Relaxed structures: CdHgTe2

Films of CdHgTe2 with (11-20) faces were cut to different thicknesses. Each has the bulk's composition, and bare surfaces. The in-plane lattice was held at the bulk's, and all atoms relaxed.

CdHgTe2 (P3m1), relaxed in PBE+D3 (CP2K):
{"group": "P3m1", "cell": {"a": 4.633, "c": 7.603}, "sites": [["Cd", "1b", "1/3", "2/3", 0.5006], ["Hg", "1c", "2/3", "1/3", 0.9989], ["Te", "1b", "1/3", "2/3", 0.1268], ["Te", "1c", "2/3", "1/3", 0.6238]]}

The (11-20) surface of CdHgTe2 (P3m1), 4.6 Å film, relaxed in r2SCAN (VASP):
8
Lattice="7.6104 0 0 0 8.0349 0 0 0 15.2981" pbc="T T F"
Te 6.516 1.269 6.247
Te 2.713 6.779 6.251
Cd 3.947 1.016 7.3
Hg 0.142 7.006 7.303
Hg 0.142 2.988 7.995
Cd 3.947 5.033 7.998
Te 2.713 2.761 9.047
Te 6.516 5.287 9.051

The (11-20) surface of CdHgTe2 (P3m1), 4.6 Å film, relaxed in PBE+D3 (CP2K):
8
Lattice="7.6026 0 0 0 8.0248 0 0 0 15.2981" pbc="T T F"
Te 6.509 1.302 6.179
Te 2.72 6.733 6.199
Cd 3.941 0.999 7.287
Hg 0.134 7.016 7.298
Hg 0.134 3.003 8.001
Cd 3.941 5.011 8.011
Te 2.72 2.721 9.099
Te 6.509 5.314 9.119

The (11-20) surface of CdHgTe2 (P3m1), 6.9 Å film, relaxed in r2SCAN (VASP):
12
Lattice="7.6104 0 0 0 8.0349 0 0 0 17.5961" pbc="T T F"
Te 6.608 1.509 6.287
Te 2.822 6.53 6.314
Cd 3.988 0.91 6.998
Hg 0.217 7.157 6.992
Hg 7.359 2.525 8.798
Te 2.725 2.671 8.798
Cd 3.654 5.437 8.798
Te 6.554 5.365 8.798
Cd 3.988 0.91 10.598
Hg 0.217 7.157 10.604
Te 6.608 1.509 11.309
Te 2.822 6.53 11.282

The (11-20) surface of CdHgTe2 (P3m1), 6.9 Å film, relaxed in PBE+D3 (CP2K):
12
Lattice="7.6026 0 0 0 8.0248 0 0 0 17.5961" pbc="T T F"
Te 6.611 1.559 6.237
Te 2.841 6.475 6.272
Cd 3.992 0.893 6.964
Hg 0.219 7.159 6.952
Hg 7.321 2.536 8.798
Te 2.717 2.634 8.798
Cd 3.618 5.418 8.798
Te 6.534 5.39 8.798
Cd 3.992 0.893 10.632
Hg 0.219 7.159 10.644
Te 2.841 6.475 11.324
Te 6.611 1.559 11.359

The (11-20) surface of CdHgTe2 (P3m1), 9.2 Å film, relaxed in r2SCAN (VASP):
16
Lattice="7.6104 0 0 0 8.0349 0 0 0 19.8942" pbc="T T F"
Te 6.617 1.45 6.255
Te 2.834 6.59 6.263
Cd 4.032 0.904 7.107
Hg 0.25 7.146 7.071
Hg 7.475 2.6 8.658
Cd 3.697 5.407 8.662
Te 2.766 2.69 8.85
Te 6.576 5.352 8.823
Te 2.766 6.707 11.044
Te 6.576 1.335 11.071
Cd 3.697 1.39 11.232
Hg 7.475 6.617 11.236
Hg 0.25 3.129 12.824
Cd 4.032 4.921 12.787
Te 2.834 2.572 13.631
Te 6.617 5.468 13.639

The (11-20) surface of CdHgTe2 (P3m1), 9.2 Å film, relaxed in PBE+D3 (CP2K):
16
Lattice="7.6026 0 0 0 8.0248 0 0 0 19.8942" pbc="T T F"
Te 6.623 1.48 6.21
Te 2.854 6.563 6.226
Cd 4.047 0.898 7.119
Hg 0.258 7.142 7.078
Hg 7.453 2.596 8.665
Cd 3.671 5.395 8.655
Te 6.549 5.347 8.827
Te 2.756 2.679 8.862
Te 2.756 6.692 11.032
Te 6.549 1.334 11.068
Cd 3.671 1.382 11.239
Hg 7.453 6.608 11.23
Hg 0.258 3.13 12.816
Cd 4.047 4.911 12.775
Te 2.854 2.55 13.669
Te 6.623 5.492 13.684

The (11-20) surface of CdHgTe2 (P3m1), 11.5 Å film, relaxed in r2SCAN (VASP):
20
Lattice="7.6104 0 0 0 8.0349 0 0 0 22.1923" pbc="T T F"
Te 6.646 1.464 6.266
Te 2.863 6.566 6.288
Hg 0.274 7.151 7.042
Cd 4.055 0.896 7.068
Hg 7.494 2.59 8.692
Cd 3.717 5.42 8.717
Te 2.778 2.704 8.78
Te 6.589 5.34 8.773
Cd 3.706 1.362 11.096
Te 6.58 1.354 11.096
Te 2.787 6.693 11.096
Hg 7.519 6.679 11.096
Te 2.778 2.704 13.413
Te 6.589 5.34 13.42
Hg 7.494 2.59 13.501
Cd 3.717 5.42 13.476
Cd 4.055 0.896 15.124
Hg 0.274 7.151 15.15
Te 6.646 1.464 15.927
Te 2.863 6.566 15.904

The (11-20) surface of CdHgTe2 (P3m1), 11.5 Å film, relaxed in PBEsol (Quantum ESPRESSO):
20
Lattice="7.5457 0 0 0 7.9696 0 0 0 22.1923" pbc="T T F"
Te 6.584 1.453 6.299
Te 2.839 6.507 6.324
Cd 4.014 0.889 7.11
Hg 0.26 7.083 7.073
Hg 7.443 2.571 8.708
Cd 3.692 5.381 8.737
Te 2.755 2.69 8.807
Te 6.532 5.288 8.798
Cd 3.681 1.343 11.096
Te 6.524 1.349 11.096
Te 2.763 6.638 11.096
Hg 7.457 6.641 11.096
Te 2.755 2.69 13.385
Te 6.532 5.288 13.394
Hg 7.443 2.571 13.485
Cd 3.692 5.381 13.456
Cd 4.014 0.889 15.082
Hg 0.26 7.083 15.119
Te 6.584 1.453 15.894
Te 2.839 6.507 15.868

The (11-20) surface of CdHgTe2 (P3m1), 11.5 Å film, relaxed in PBE+D3 (CP2K):
20
Lattice="7.6026 0 0 0 8.0248 0 0 0 22.1923" pbc="T T F"
Te 6.66 1.501 6.217
Te 2.887 6.528 6.255
Hg 0.286 7.153 7.038
Cd 4.077 0.885 7.061
Hg 7.473 2.593 8.699
Cd 3.694 5.405 8.722
Te 2.769 2.688 8.773
Te 6.565 5.341 8.766
Cd 3.682 1.359 11.096
Te 6.549 1.352 11.096
Te 2.775 6.681 11.096
Hg 7.502 6.672 11.096
Te 2.769 2.688 13.42
Te 6.565 5.341 13.426
Hg 7.473 2.593 13.493
Cd 3.694 5.405 13.47
Cd 4.077 0.885 15.131
Hg 0.286 7.153 15.154
Te 2.887 6.528 15.938
Te 6.66 1.501 15.975
